Relaxed structures from a DFT study of H on P's site in GaP (F-43m)

They can include metastable forms and reference structures, such as a clean host or a free molecule. Learned potentials proposed many of the starting structures, and made any amorphous part.

A periodic cell (Ga27HP26, charge +2), relaxed in r2SCAN:
54
Lattice="-8.178 0 8.178 0 8.178 8.178 -8.178 8.178 0" pbc="T T T"
Ga -2.746 2.73 0.019
Ga -2.719 0.021 2.731
Ga -5.44 2.702 2.738
Ga -2.692 5.413 2.759
Ga -5.159 7.889 3.018
P -9.468 9.542 4.038
P -4.082 4.063 4.096
P -6.828 6.775 4.122
Ga -8.156 2.737 5.43
Ga -0.022 5.417 5.43
Ga -5.448 0.023 5.463
Ga -5.417 5.413 5.488
Ga -10.897 5.467 5.459
Ga -8.161 8.201 5.467
Ga -2.719 8.156 5.456
Ga -10.901 10.903 5.468
Ga -5.458 10.911 5.484
P -6.846 4.1 6.83
P -4.085 6.813 6.825
P -9.554 6.853 6.803
P -6.8 9.54 6.826
P -9.53 12.244 6.826
P -12.327 9.545 6.897
Ga -0.275 7.896 7.904
Ga -2.745 5.419 8.158
Ga -8.185 5.516 8.16
Ga -10.892 8.201 8.193
Ga -5.448 8.181 8.188
Ga -8.171 10.889 8.186
Ga -5.463 13.582 8.206
Ga -5.512 2.819 8.254
P -9.524 4.103 9.499
P -12.237 6.772 9.525
P -6.807 6.827 9.547
P -4.079 9.533 9.545
H -14.95 10.39 9.511
P -9.531 9.54 9.554
P -6.803 12.228 9.553
P -12.267 12.284 9.588
P -9.549 14.951 9.577
Ga -8.136 2.839 10.873
Ga -5.425 5.518 10.926
Ga -8.168 8.182 10.906
Ga -10.871 10.916 10.894
Ga -8.146 13.584 10.897
P -9.53 6.812 12.268
P -6.811 9.533 12.276
P -12.243 9.58 12.288
P -14.94 12.282 12.265
P -9.536 12.277 12.277
P -12.241 15.031 12.296
P -9.55 9.579 14.98
P -12.256 12.274 14.997
P -14.962 14.948 14.982

A periodic cell (Ga27HP26), relaxed in r2SCAN:
54
Lattice="-8.178 0 8.178 0 8.178 8.178 -8.178 8.178 0" pbc="T T T"
Ga -8.171 5.52 2.702
Ga -2.729 5.467 2.739
Ga -0.127 2.816 2.755
Ga -5.37 8.184 2.842
P -4.084 4.084 4.091
P -6.781 6.803 4.119
P -9.541 9.509 4.077
Ga -2.73 2.745 5.469
Ga -5.433 5.447 5.471
Ga -8.154 8.168 5.456
Ga -2.675 8.166 5.502
Ga -5.433 10.887 5.454
P -6.86 4.096 6.777
P -9.567 6.83 6.793
P -4.074 6.807 6.836
P -12.302 9.513 6.808
P -6.813 9.544 6.821
P -9.53 12.27 6.826
Ga -5.641 2.62 8.121
Ga -8.192 5.477 8.145
Ga -7.979 0.376 8.24
Ga -13.645 5.507 8.18
Ga -10.915 8.182 8.186
Ga -5.452 8.178 8.178
Ga -8.17 10.912 8.189
Ga -10.88 13.646 8.201
P -9.574 4.108 9.49
P -6.825 6.808 9.529
P -9.545 9.545 9.537
P -4.094 9.554 9.529
P -12.347 12.171 9.495
P -6.814 12.295 9.538
P -9.448 15.11 9.492
P -12.263 6.828 9.569
H -14.42 9.211 10.229
Ga -5.459 5.417 10.859
Ga -8.178 8.184 10.896
Ga -2.727 8.165 10.86
Ga -10.928 10.899 10.899
Ga -5.461 10.918 10.891
P -14.982 12.236 12.249
P -9.561 12.313 12.204
P -12.282 14.979 12.21
P -9.523 6.811 12.273
P -12.188 9.525 12.344
P -6.824 9.554 12.253
Ga -5.459 8.158 13.586
Ga -8.228 10.939 13.568
Ga -10.923 13.643 13.598
Ga -16.344 13.657 13.658
P -9.537 9.583 14.974
P -12.297 12.309 14.981
P -14.999 15.071 15.021
Ga -10.94 10.914 16.305

A periodic cell (Ga27HP26, charge -2), relaxed in r2SCAN:
54
Lattice="-8.178 0 8.178 0 8.178 8.178 -8.178 8.178 0" pbc="T T T"
Ga -5.444 2.738 2.718
Ga -8.193 5.471 2.746
Ga -10.833 8.209 2.724
P -9.39 9.597 3.96
P -4.076 4.107 4.068
P -6.829 6.834 4.091
Ga -2.725 2.703 5.411
Ga -5.448 5.5 5.41
Ga -8.201 8.192 5.432
Ga -8.168 2.761 5.487
Ga -10.895 5.488 5.485
Ga -13.633 8.2 5.49
P -6.825 4.188 6.793
P -4.075 6.835 6.807
P -6.803 9.561 6.802
P -9.547 12.242 6.791
P -9.583 6.897 6.852
P -12.408 9.624 6.924
Ga -10.795 2.777 8.236
Ga -2.764 5.416 8.164
Ga -13.6 5.501 8.203
Ga -8.222 5.495 8.179
Ga -16.287 8.121 8.184
Ga -11.006 8.223 8.214
Ga -5.437 8.208 8.178
Ga -8.178 10.905 8.181
Ga -5.835 2.784 8.415
H -15.187 8.468 9.319
P -6.8 6.84 9.548
P -4.049 9.562 9.54
P -12.313 12.263 9.548
P -6.818 12.285 9.542
P -9.573 14.95 9.51
P -9.405 4.068 9.626
P -12.366 6.923 9.62
P -9.57 9.565 9.557
Ga -15.709 10.709 10.564
Ga -10.907 5.486 10.843
Ga -13.956 8.495 10.849
Ga -8.181 8.199 10.906
Ga -10.954 10.914 10.947
Ga -13.581 13.685 10.94
P -14.92 12.259 12.242
P -9.543 6.821 12.262
P -12.26 9.508 12.304
P -6.813 9.563 12.278
P -9.556 12.275 12.288
P -12.223 15.065 12.291
Ga -8.175 5.402 13.561
Ga -13.557 10.937 13.646
Ga -10.856 8.231 13.656
P -15 14.92 14.929
P -9.465 9.531 15.055
P -12.215 12.282 15.053

A periodic cell (Ga27HP26, charge -4), relaxed in r2SCAN:
54
Lattice="-8.178 0 8.178 0 8.178 8.178 -8.178 8.178 0" pbc="T T T"
Ga -5.456 2.734 2.729
Ga -10.898 8.128 2.771
P -9.489 9.539 4.028
P -4.084 4.125 4.069
P -6.842 6.812 4.091
Ga -2.649 2.734 5.365
Ga -5.497 5.473 5.445
Ga -8.226 8.13 5.437
Ga -13.629 8.138 5.491
P -12.173 9.555 6.722
P -6.808 4.051 6.838
P -9.548 6.764 6.843
P -4.09 6.828 6.803
P -6.84 9.525 6.801
P -9.527 12.3 6.803
Ga -13.598 10.829 8.143
Ga -10.835 2.718 8.193
Ga -8.212 5.372 8.225
Ga -13.611 5.508 8.161
Ga -2.737 5.467 8.205
Ga -10.944 8.135 8.18
Ga -5.459 8.178 8.18
Ga -8.183 10.914 8.178
Ga -16.057 8.49 8.668
H -14.167 9.5 8.815
P -9.56 9.533 9.541
P -12.291 12.231 9.534
P -9.497 4.02 9.635
P -6.822 6.793 9.55
P -12.35 6.897 9.581
P -4.08 9.523 9.564
P -6.827 12.293 9.551
P -9.564 14.983 9.559
Ga -14.147 8.504 10.584
Ga -16.01 10.495 10.57
Ga -10.919 5.505 10.816
Ga -8.198 8.166 10.922
Ga -10.986 10.844 10.948
Ga -13.673 13.557 10.939
Ga -8.236 13.633 10.954
P -12.398 9.44 12.191
P -15.079 12.216 12.232
P -9.569 6.825 12.289
P -6.814 9.531 12.288
P -9.565 12.193 12.296
P -12.291 14.941 12.281
Ga -10.912 8.298 13.622
Ga -13.644 10.901 13.56
Ga -16.278 13.689 13.643
Ga -8.223 10.839 13.715
Ga -10.927 13.575 13.659
P -12.289 12.208 15.019
P -9.477 9.431 15.118
P -15.029 15.076 15.073

A periodic cell (Ga27HP26, charge -3, atomic moments summing to 0.6 μB), relaxed in r2SCAN:
54
Lattice="-8.178 0 8.178 0 8.178 8.178 -8.178 8.178 0" pbc="T T T"
Ga -8.221 5.461 2.772
P -9.535 9.472 4.05
P -4.093 4.099 4.066
P -6.829 6.787 4.122
Ga -2.662 2.735 5.37
Ga -5.496 5.423 5.462
Ga -8.228 8.098 5.463
P -12.191 9.54 6.722
P -4.095 6.813 6.79
P -6.845 9.518 6.792
P -9.514 12.29 6.783
P -6.799 4.009 6.864
P -9.569 6.741 6.855
Ga -8.217 5.347 8.219
Ga -13.651 5.516 8.166
Ga -2.67 5.518 8.171
Ga -10.957 8.133 8.184
Ga -5.473 8.161 8.164
Ga -13.502 10.878 8.16
Ga -8.186 10.904 8.17
Ga -16.165 8.549 8.571
H -13.847 9.801 9.284
P -6.835 6.776 9.532
P -9.568 9.53 9.527
P -4.103 9.516 9.54
P -12.198 12.314 9.514
P -6.838 12.286 9.545
P -9.515 3.979 9.61
P -12.379 6.899 9.587
P -9.515 15.033 9.551
Ga -16.132 10.394 10.615
Ga -14.068 8.491 10.705
Ga -10.932 5.479 10.823
Ga -8.199 8.162 10.896
Ga -10.955 10.875 10.928
Ga -5.468 10.903 10.894
Ga -13.657 13.557 10.897
Ga -10.94 16.293 10.921
P -12.351 9.477 12.205
P -15.062 12.154 12.156
P -9.564 6.807 12.255
P -6.828 9.527 12.27
P -9.554 12.216 12.294
P -12.317 14.935 12.277
Ga -10.928 8.24 13.594
Ga -13.649 10.894 13.563
Ga -10.944 13.576 13.648
Ga -16.287 13.656 13.597
Ga -8.218 10.843 13.694
Ga -13.649 16.329 13.653
P -9.546 9.458 15.048
P -12.329 12.235 15.009
P -15.054 15.091 15.065
Ga -10.891 10.9 16.339

A periodic cell (Ga27HP26, charge -1, atomic moments summing to 0.5 μB), relaxed in r2SCAN:
54
Lattice="-8.178 0 8.178 0 8.178 8.178 -8.178 8.178 0" pbc="T T T"
Ga -8.064 8.17 0.108
Ga -5.562 8.166 2.615
Ga -2.676 0.043 2.721
Ga -5.448 2.73 2.726
P -9.403 9.619 3.954
P -4.088 4.094 4.089
P -6.822 6.791 4.095
Ga -2.728 2.729 5.449
Ga -8.171 8.217 5.403
Ga -8.181 2.745 5.493
Ga -10.9 5.473 5.451
Ga -5.446 5.465 5.461
Ga -13.631 8.219 5.498
P -6.84 4.145 6.836
P -4.077 6.836 6.806
P -9.575 6.905 6.781
P -6.804 9.564 6.798
P -9.541 12.269 6.811
P -12.401 9.62 6.95
Ga -8.212 5.548 8.138
Ga -10.856 2.742 8.17
Ga -2.733 5.462 8.171
Ga -10.953 8.22 8.183
Ga -5.442 8.205 8.168
Ga -8.176 10.911 8.175
Ga -5.78 2.789 8.497
P -9.515 4.145 9.512
P -12.26 6.791 9.53
P -6.812 6.859 9.539
H -14.983 8.384 9.548
P -9.552 9.562 9.546
P -4.069 9.563 9.532
P -6.81 12.266 9.54
P -12.289 12.319 9.57
P -9.544 14.974 9.553
Ga -7.864 2.795 10.591
Ga -10.893 5.463 10.909
Ga -5.413 5.547 10.939
Ga -8.182 8.206 10.91
Ga -10.942 10.919 10.909
Ga -8.191 13.613 10.919
P -12.32 9.508 12.208
P -14.96 12.322 12.246
P -9.544 6.835 12.273
P -6.819 9.563 12.284
P -9.556 12.253 12.284
P -12.228 15.081 12.3
Ga -8.181 5.463 13.621
Ga -10.9 8.234 13.627
Ga -13.618 10.92 13.587
P -9.478 9.506 15.048
P -12.242 12.252 14.974
P -14.978 14.973 14.987
Ga -13.61 13.611 16.336

A periodic cell (Ga27HP26, charge +1, atomic moments summing to 0.5 μB), relaxed in r2SCAN:
54
Lattice="-8.178 0 8.178 0 8.178 8.178 -8.178 8.178 0" pbc="T T T"
Ga -5.451 2.738 2.727
Ga -8.164 5.463 2.733
Ga -0.181 2.922 2.892
P -4.082 4.094 4.095
P -6.804 6.827 4.084
P -9.537 9.518 4.1
Ga -5.441 5.478 5.438
Ga -2.719 2.755 5.465
Ga -10.903 5.457 5.451
Ga -8.146 8.174 5.468
Ga -5.431 10.883 5.462
P -6.854 4.108 6.793
P -9.542 6.827 6.811
P -4.082 6.819 6.817
P -12.259 9.516 6.819
P -6.809 9.55 6.825
P -9.529 12.277 6.828
Ga -5.308 2.904 8.005
Ga -13.621 5.462 8.191
Ga -8.172 5.49 8.18
Ga -2.706 5.481 8.175
Ga -10.886 8.174 8.207
Ga -5.445 8.186 8.176
Ga -8.167 10.915 8.189
Ga -2.747 10.899 8.161
P -9.558 4.107 9.502
P -6.812 6.833 9.543
P -9.532 9.549 9.546
P -4.093 9.55 9.543
P -6.808 12.279 9.547
P -12.27 6.827 9.551
P -12.258 12.268 9.57
P -9.512 15.022 9.555
H -14.595 9.068 9.927
Ga -10.916 5.479 10.916
Ga -5.458 5.478 10.897
Ga -13.655 8.209 10.879
Ga -8.181 8.186 10.909
Ga -2.739 8.186 10.889
Ga -10.897 10.885 10.922
P -9.537 6.819 12.275
P -12.277 9.527 12.255
P -6.813 9.549 12.262
P -14.96 12.274 12.284
P -9.544 12.281 12.257
P -12.264 14.999 12.265
Ga -10.912 8.188 13.622
Ga -5.463 8.184 13.614
Ga -8.195 10.902 13.605
Ga -8.18 5.485 13.655
P -9.553 9.56 14.978
P -12.273 12.28 14.99
P -14.976 15.021 15.019
Ga -8.203 8.21 16.323

A periodic cell (Ga27HP26, charge +2), relaxed in r2SCAN:
54
Lattice="-8.178 0 8.178 0 8.178 8.178 -8.178 8.178 0" pbc="T T T"
Ga -0.217 2.939 2.933
Ga -5.195 7.913 2.972
P -4.077 4.073 4.066
P -6.842 6.768 4.093
P -9.541 9.483 4.082
Ga -0.006 5.436 5.435
Ga -2.725 8.159 5.44
Ga -2.74 2.721 5.457
Ga -5.429 5.409 5.466
Ga -8.152 8.171 5.477
Ga -5.461 10.874 5.494
P -6.804 4.056 6.816
P -9.536 6.803 6.799
P -4.086 6.805 6.806
P -12.28 9.523 6.813
P -6.81 9.519 6.832
P -9.526 12.243 6.801
Ga -0.262 7.912 7.913
Ga -2.757 5.396 8.148
Ga -8.144 5.467 8.146
Ga -10.875 8.195 8.152
Ga -5.449 8.158 8.179
Ga -13.667 10.852 8.2
Ga -8.18 10.886 8.175
Ga -2.76 10.876 8.181
Ga -5.473 13.578 8.184
H -14.629 9.919 9.132
P -9.543 4.086 9.481
P -12.254 6.791 9.484
P -6.811 6.803 9.535
P -9.53 9.524 9.536
P -4.098 9.523 9.535
P -12.281 12.23 9.521
P -6.811 12.228 9.535
P -9.556 14.945 9.543
Ga -10.893 5.444 10.899
Ga -5.435 5.45 10.866
Ga -8.168 8.169 10.889
Ga -2.752 8.163 10.87
Ga -10.88 10.908 10.865
Ga -5.446 10.888 10.9
Ga -8.168 13.577 10.872
P -6.81 9.525 12.249
P -12.259 14.972 12.25
P -9.533 6.808 12.254
P -12.253 9.574 12.268
P -14.946 12.253 12.271
P -9.541 12.256 12.258
Ga -5.433 8.183 13.587
Ga -8.147 10.908 13.592
Ga -10.896 13.627 13.615
P -9.546 9.569 14.969
P -12.257 12.264 14.984
P -14.958 14.973 14.977

A periodic cell (Ga27HP26, charge +1, atomic moments summing to 0.5 μB), relaxed in r2SCAN:
54
Lattice="-8.178 0 8.178 0 8.178 8.178 -8.178 8.178 0" pbc="T T T"
Ga -8.101 8.169 0.088
Ga -5.57 8.128 2.626
Ga -2.781 5.471 2.729
Ga -0.235 2.944 2.907
P -4.125 4.073 4.07
P -6.874 6.785 4.066
P -9.576 9.5 4.086
Ga -2.748 2.75 5.439
Ga -5.467 5.468 5.416
Ga -2.752 8.165 5.434
Ga -5.469 10.845 5.43
Ga -0.036 5.472 5.473
Ga -8.189 8.155 5.456
P -6.884 4.099 6.77
P -9.58 6.8 6.791
P -4.113 6.801 6.803
P -12.28 9.502 6.792
P -6.84 9.519 6.809
P -9.553 12.25 6.815
Ga -5.289 2.942 7.955
Ga -2.749 10.849 8.147
Ga -5.463 13.57 8.146
Ga -8.206 5.473 8.165
Ga -2.722 5.469 8.151
Ga -10.915 8.156 8.181
Ga -5.474 8.162 8.163
Ga -8.196 10.883 8.174
P -9.601 4.1 9.49
P -12.308 6.786 9.495
P -6.84 6.806 9.526
P -9.561 9.519 9.531
P -4.115 9.518 9.527
P -6.837 12.242 9.531
H -14.961 8.709 9.586
P -12.271 12.269 9.56
P -9.541 14.975 9.56
Ga -5.481 5.47 10.887
Ga -8.201 8.162 10.893
Ga -2.766 8.153 10.876
Ga -10.939 10.847 10.902
Ga -5.48 10.881 10.886
Ga -8.219 13.571 10.907
P -12.344 9.479 12.203
P -9.561 6.8 12.254
P -6.839 9.52 12.253
P -9.586 12.216 12.264
P -14.986 12.272 12.279
P -12.284 14.975 12.261
Ga -5.488 8.155 13.601
Ga -8.222 10.852 13.617
Ga -10.934 13.595 13.616
P -9.521 9.483 15.023
P -12.284 12.212 14.963
P -14.985 14.979 15.005

A periodic cell (Ga27HP26, charge +1, atomic moments summing to 0.5 μB), relaxed in r2SCAN:
54
Lattice="-8.178 0 8.178 0 8.178 8.178 -8.178 8.178 0" pbc="T T T"
Ga -8.156 5.462 2.733
Ga -0.209 2.951 2.863
P -4.095 4.092 4.076
P -6.796 6.824 4.095
P -9.538 9.51 4.07
Ga -2.716 2.753 5.43
Ga -5.448 5.469 5.438
Ga -8.155 8.171 5.463
Ga -2.721 8.181 5.458
Ga -5.432 10.885 5.462
P -6.859 4.095 6.79
P -9.559 6.829 6.803
P -4.081 6.808 6.82
P -12.264 9.516 6.786
P -6.816 9.547 6.815
P -9.531 12.274 6.808
Ga -5.292 2.904 7.979
Ga -13.63 5.477 8.193
Ga -8.185 5.489 8.167
Ga -10.905 8.18 8.198
Ga -5.45 8.183 8.162
Ga -8.174 10.913 8.172
Ga -2.757 10.913 8.157
Ga -10.879 13.649 8.176
P -9.598 4.147 9.494
P -6.824 6.834 9.521
P -9.538 9.552 9.525
P -4.105 9.555 9.524
P -6.821 12.283 9.527
P -12.31 6.87 9.555
P -12.265 12.256 9.563
P -9.509 15.019 9.551
H -14.593 9.228 10.047
Ga -10.952 5.512 10.906
Ga -5.47 5.484 10.872
Ga -8.193 8.185 10.887
Ga -2.755 8.184 10.867
Ga -13.666 8.256 10.919
Ga -10.893 10.88 10.915
Ga -5.462 10.923 10.883
P -6.829 9.553 12.23
P -9.537 6.822 12.263
P -12.246 9.527 12.287
P -14.957 12.27 12.264
P -9.55 12.286 12.253
P -12.276 14.996 12.251
Ga -8.178 5.48 13.635
Ga -5.487 8.19 13.584
Ga -8.202 10.894 13.59
Ga -10.913 13.641 13.619
P -9.549 9.561 14.989
P -12.281 12.294 14.985
P -14.986 15.026 15.006
Ga -8.2 8.211 16.326

A periodic cell (Ga27HP26), relaxed in r2SCAN:
54
Lattice="-8.178 0 8.178 0 8.178 8.178 -8.178 8.178 0" pbc="T T T"
Ga -0.18 2.886 2.845
Ga -5.368 8.166 2.798
P -4.079 4.057 4.055
P -6.777 6.784 4.075
P -9.545 9.488 4.064
Ga -5.432 5.419 5.434
Ga -8.139 8.146 5.427
Ga -2.745 2.722 5.458
P -6.848 4.058 6.739
P -9.556 6.801 6.755
P -4.068 6.78 6.795
P -12.308 9.484 6.777
P -6.805 9.521 6.795
P -9.528 12.248 6.8
Ga -7.911 0.359 8.127
Ga -5.768 2.46 8.11
Ga -8.172 5.446 8.095
Ga -5.442 8.147 8.142
Ga -10.912 8.153 8.143
Ga -8.166 10.889 8.162
Ga -10.893 13.611 8.173
P -12.39 12.107 9.427
P -9.412 15.103 9.426
P -9.555 4.083 9.46
P -12.255 6.802 9.535
P -6.817 6.779 9.49
P -9.546 9.517 9.5
P -4.081 9.53 9.486
P -6.801 12.274 9.5
H -14.369 9.204 10.143
Ga -5.441 5.385 10.807
Ga -2.693 8.15 10.798
Ga -10.946 10.882 10.842
Ga -8.166 13.681 10.832
Ga -10.904 5.444 10.884
Ga -8.173 8.156 10.854
Ga -5.454 10.889 10.852
P -9.559 12.286 12.142
P -12.251 14.954 12.143
P -9.516 6.783 12.238
P -6.814 9.523 12.21
P -14.955 12.234 12.249
P -12.184 9.501 12.306
Ga -5.424 8.128 13.524
Ga -8.22 10.929 13.514
Ga -10.904 13.62 13.543
Ga -10.85 8.138 13.639
Ga -13.591 10.854 13.616
Ga -16.342 13.639 13.636
P -9.521 9.56 14.92
P -12.266 12.284 14.945
P -14.965 15.033 14.959
Ga -10.915 10.881 16.271
Ga -13.623 13.653 16.319

A periodic cell (Ga27HP26), relaxed in r2SCAN:
54
Lattice="-8.178 0 8.178 0 8.178 8.178 -8.178 8.178 0" pbc="T T T"
Ga -5.454 2.741 2.714
Ga -8.167 5.503 2.708
Ga -5.369 8.149 2.8
P -4.074 4.083 4.092
P -6.778 6.798 4.111
P -9.526 9.522 4.056
Ga -8.151 8.175 5.438
Ga -5.43 5.451 5.462
Ga -2.689 8.169 5.479
Ga -10.882 10.926 5.458
P -6.862 4.106 6.775
P -9.561 6.839 6.784
P -4.074 6.811 6.828
P -12.284 9.527 6.817
P -6.81 9.546 6.808
P -9.519 12.279 6.824
Ga -5.518 2.752 8.087
Ga -8.196 5.487 8.146
Ga -13.637 5.504 8.171
Ga -10.905 8.178 8.192
Ga -5.45 8.184 8.173
Ga -8.162 10.915 8.183
Ga -10.862 13.666 8.191
Ga -8.041 0.365 8.304
P -9.569 4.106 9.478
P -6.822 6.816 9.526
P -9.535 9.547 9.535
P -4.091 9.556 9.527
P -12.304 12.224 9.521
P -6.806 12.294 9.535
P -9.467 15.094 9.518
P -12.236 6.799 9.563
H -14.444 9.071 10.099
Ga -8.253 2.736 10.81
Ga -5.469 5.436 10.878
Ga -10.884 5.451 10.915
Ga -8.175 8.185 10.899
Ga -2.735 8.173 10.879
Ga -10.915 10.893 10.902
P -15.003 12.217 12.211
P -9.556 12.304 12.219
P -12.291 14.993 12.234
P -9.518 6.809 12.272
P -12.213 9.518 12.308
P -6.817 9.556 12.256
Ga -5.467 8.174 13.615
Ga -13.623 10.89 13.604
Ga -8.225 10.922 13.581
Ga -10.923 13.644 13.601
Ga -16.328 13.66 13.653
P -9.549 9.573 14.974
P -12.306 12.301 14.963
P -15.009 15.093 15.054
Ga -10.944 10.922 16.297

A periodic cell (Ga27HP26, charge -2), relaxed in r2SCAN:
54
Lattice="-8.178 0 8.178 0 8.178 8.178 -8.178 8.178 0" pbc="T T T"
Ga -10.838 8.194 2.708
Ga -5.633 8.296 2.662
P -9.404 9.571 3.99
P -4.085 4.069 4.104
P -6.816 6.783 4.119
Ga -8.174 8.172 5.443
Ga -5.466 5.434 5.476
Ga -10.909 5.462 5.457
Ga 0 5.454 5.456
Ga -13.635 8.177 5.484
Ga -10.914 10.878 5.477
P -6.854 4.1 6.834
P -4.094 6.812 6.814
P -9.582 6.861 6.82
P -6.813 9.55 6.822
P -9.552 12.261 6.827
P -12.414 9.563 6.96
Ga -10.843 2.725 8.178
Ga -13.616 5.466 8.187
Ga -8.212 5.487 8.161
Ga -10.968 8.18 8.214
Ga -5.449 8.185 8.182
Ga -8.185 10.905 8.191
Ga -10.933 13.624 8.206
Ga -16.148 8.354 8.255
Ga -5.934 2.624 8.509
P -4.073 9.549 9.541
P -12.355 12.246 9.54
P -9.516 15.015 9.497
P -9.468 4.066 9.561
P -12.287 6.811 9.601
P -6.822 6.833 9.551
H -14.961 8.404 9.561
P -9.566 9.55 9.557
P -6.82 12.27 9.552
Ga -15.926 10.845 10.639
Ga -10.884 5.429 10.899
Ga -8.194 8.188 10.917
Ga -10.973 10.912 10.913
Ga -5.455 10.901 10.908
Ga -13.598 13.676 10.937
Ga -8.207 13.653 10.908
P -9.555 6.814 12.281
P -12.31 9.502 12.256
P -6.825 9.547 12.282
P -14.956 12.302 12.282
P -9.57 12.265 12.26
P -12.226 15.052 12.279
Ga -10.922 8.213 13.63
Ga -13.606 10.916 13.63
Ga -8.214 10.917 13.648
P -9.52 9.498 15
P -12.243 12.263 15.016
P -14.994 14.969 14.985

A periodic cell (Ga27HP26, charge -3, atomic moments summing to 0.6 μB), relaxed in r2SCAN:
54
Lattice="-8.178 0 8.178 0 8.178 8.178 -8.178 8.178 0" pbc="T T T"
P -4.062 4.102 4.038
P -6.792 6.831 3.995
P -9.554 9.545 4.084
Ga -2.731 2.739 5.444
Ga -5.466 5.49 5.379
Ga -8.157 8.136 5.381
P -6.764 4.059 6.735
P -9.513 6.764 6.755
P -4.059 6.82 6.753
P -12.259 9.518 6.766
P -6.801 9.531 6.755
P -9.536 12.302 6.803
Ga -13.543 5.446 8.101
Ga -8.13 5.39 8.1
Ga -10.895 8.123 8.11
Ga -5.42 8.172 8.12
Ga -8.16 10.909 8.133
Ga -2.736 5.476 8.209
Ga -13.924 10.591 8.2
Ga -15.75 8.538 8.464
P -12.375 12.159 9.431
P -9.447 4.025 9.521
P -12.213 6.784 9.502
P -6.793 6.793 9.484
P -9.545 9.529 9.481
P -4.041 9.533 9.49
P -6.787 12.282 9.487
P -9.444 15.064 9.45
Ga -13.939 8.328 10.476
H -15.072 9.88 10.662
Ga -10.843 5.441 10.832
Ga -8.16 8.176 10.848
Ga -10.992 10.866 10.847
Ga -5.422 10.906 10.846
Ga -10.837 16.323 10.838
Ga -13.615 13.577 10.851
Ga -8.202 13.651 10.862
Ga -16.275 10.9 10.967
P -12.358 9.433 12.118
P -9.527 6.836 12.238
P -6.781 9.528 12.217
P -9.54 12.198 12.176
P -12.221 14.952 12.18
P -14.987 12.345 12.325
Ga -13.579 10.868 13.534
Ga -10.893 8.282 13.581
Ga -8.192 10.878 13.61
Ga -10.874 13.57 13.556
Ga -13.568 16.312 13.559
Ga -8.143 5.557 13.676
P -12.204 12.194 14.949
P -9.389 9.421 15.018
P -14.913 15.053 15.003
Ga -10.777 10.835 16.278

A periodic cell (Ga27HP26, charge -3, atomic moments summing to 0.6 μB), relaxed in r2SCAN:
54
Lattice="-8.178 0 8.178 0 8.178 8.178 -8.178 8.178 0" pbc="T T T"
Ga -5.449 2.756 2.728
Ga -8.18 5.521 2.753
Ga -10.872 8.207 2.763
P -4.082 4.12 4.088
P -6.807 6.899 4.074
P -9.518 9.594 4.067
Ga -5.482 5.51 5.42
Ga -8.219 8.204 5.432
Ga -2.775 2.696 5.473
Ga -8.162 2.78 5.5
Ga -10.9 5.481 5.481
Ga -13.641 8.177 5.491
P -6.775 4.136 6.836
P -4.08 6.847 6.804
P -9.546 6.852 6.848
P -6.812 9.574 6.798
P -9.554 12.27 6.798
P -12.382 9.573 6.917
Ga -10.82 2.781 8.214
Ga -8.2 5.443 8.185
Ga -13.602 5.532 8.186
Ga -2.725 5.477 8.188
Ga -10.969 8.18 8.202
Ga -5.446 8.216 8.175
Ga -8.181 10.927 8.181
Ga -16.241 8.299 8.273
Ga -13.944 10.815 8.472
H -14.954 8.35 9.323
P -6.804 6.833 9.543
P -9.566 9.568 9.548
P -4.064 9.569 9.548
P -12.288 12.294 9.522
P -6.817 12.312 9.543
P -9.541 15.03 9.53
P -9.422 4.04 9.62
P -12.307 6.883 9.618
Ga -15.846 10.549 10.514
Ga -10.882 5.459 10.837
Ga -13.902 8.543 10.754
Ga -8.182 8.201 10.903
Ga -10.942 10.952 10.926
Ga -13.612 13.637 10.931
P -14.999 12.222 12.186
P -9.548 6.827 12.26
P -12.264 9.54 12.266
P -6.815 9.565 12.283
P -9.535 12.293 12.283
P -12.261 15.022 12.282
Ga -8.158 5.414 13.559
Ga -10.881 8.246 13.633
Ga -13.596 10.957 13.6
P -9.493 9.544 15.027
P -12.249 12.281 15.029
P -15.037 14.966 14.955

A periodic cell (Ga27HP26), relaxed in r2SCAN:
54
Lattice="-8.178 0 8.178 0 8.178 8.178 -8.178 8.178 0" pbc="T T T"
Ga -8.153 5.466 2.699
P -9.513 9.476 4.016
P -4.063 4.05 4.066
P -6.764 6.779 4.084
Ga -5.413 5.425 5.431
Ga -8.152 8.141 5.417
Ga -10.849 10.89 5.406
Ga -2.652 8.125 5.476
P -6.841 4.073 6.764
P -9.545 6.794 6.771
P -4.055 6.771 6.809
P -12.245 9.481 6.782
P -6.797 9.504 6.782
P -9.499 12.232 6.796
Ga -5.354 2.819 8.005
Ga -8.194 5.44 8.146
Ga -13.64 5.484 8.157
Ga -10.879 8.139 8.183
Ga -5.438 8.147 8.15
Ga -8.138 10.874 8.161
Ga -10.838 13.623 8.161
Ga -8.115 0.333 8.358
P -9.556 4.057 9.473
P -12.235 6.782 9.548
P -6.804 6.773 9.506
P -9.508 9.509 9.52
P -4.083 9.515 9.51
P -12.244 12.209 9.534
P -6.798 12.261 9.521
P -9.493 15.031 9.52
H -14.372 9.193 10.197
Ga -8.183 2.538 10.635
Ga -10.868 5.418 10.891
Ga -8.154 8.14 10.881
Ga -10.869 10.847 10.905
Ga -5.442 10.882 10.871
Ga -13.651 13.563 10.874
Ga -10.929 16.3 10.881
Ga -13.511 8.15 10.983
P -15.02 12.125 12.141
P -6.807 9.521 12.239
P -9.531 12.273 12.225
P -12.307 14.947 12.239
P -9.497 6.768 12.256
P -12.165 9.488 12.324
Ga -5.481 8.138 13.614
Ga -13.62 10.863 13.572
Ga -8.204 10.877 13.578
Ga -16.303 13.6 13.616
Ga -10.921 13.606 13.596
P -12.316 12.273 14.949
P -9.544 9.547 14.975
P -15.031 15.075 15.062
Ga -10.947 10.906 16.287
